Sn4SSe2Te (Cmmm)

Sn4SSe2Te was built from Pb4SSe2Te (Cmmm; itself made from PbTe by substitution) by replacing Pb by Sn.

r2SCAN: meta-GGA DFT (our DFT code), gave the structure
PBEsol: plane-wave DFT (our DFT code), relaxed for itself
PET-OMat-S: machine-learned potential, relaxed for itself

Computing times, on virtual CPUs of a shared AMD EPYC server
Method | k-points | One run
r2SCAN (our DFT code) | 4×4×6 | 38 s on 1 CPU
r2SCAN (GPAW) | 4×4×6 | not given
PBEsol (our DFT code) | 4×4×6 | 24 s on 1 CPU
MS1 (VASP) | 4×4×6 | not given
mBJ (VASP) | 4×4×6 | not given
HSE06 (VASP) | 2×2×3 | not given
PET-OMat-S | n/a | under 1 s on 1 CPU
One run is the wall time to compute the 8-atom cell from scratch, at fixed geometry with those k-points, plus any analysis of its bands, orbitals and charges, which differs between methods.

The formation energy's elemental references include the S8 molecule.

{"space_group": "Cmmm (No. 65)", "abc_angstrom": [8.535, 12.092, 4.286], "angles": [90, 90, 90], "sites": [["S", "2d", 0, 0, 0.5], ["Se", "4e", 0.25, 0.25, 0], ["Te", "2c", 0, 0.5, 0.5], ["Sn", "4g", 0.2323, 0, 0], ["Sn", "4j", 0, 0.2414, 0.5]]}

Formation energy (eV/atom): r2SCAN gives −0.362, PBEsol gives −0.408, PET-OMat-S gives −0.390
Volume per atom (Å³): r2SCAN gives 27.64, PBEsol gives 26.67, PET-OMat-S gives 28.24
Bulk modulus (GPa): PBEsol gives 54, PET-OMat-S gives 45
Shear modulus (GPa): PBEsol gives 30, PET-OMat-S gives 21
Debye temperature from elasticity (K): PBEsol gives 243, PET-OMat-S gives 208
Highest TO phonon at Γ (cm⁻¹): r2SCAN gives 157, PBEsol gives 160, PET-OMat-S gives 149

It has no band gap in r2SCAN.

The polar vibrations of monochalcogenides of Ge, Sn or Pb are sensitive to the pseudopotential, the basis and, with a narrow gap or none, the k-mesh. Under one functional, two programs can differ on them by tens of cm⁻¹, and even on whether the cell is stable, so a difference between methods needn't come from the functional. At 0 K, r2SCAN finds it unstable, with imaginary vibration at the zone centre (down to 60i cm⁻¹), though PBEsol finds no imaginary vibration at the zone centre.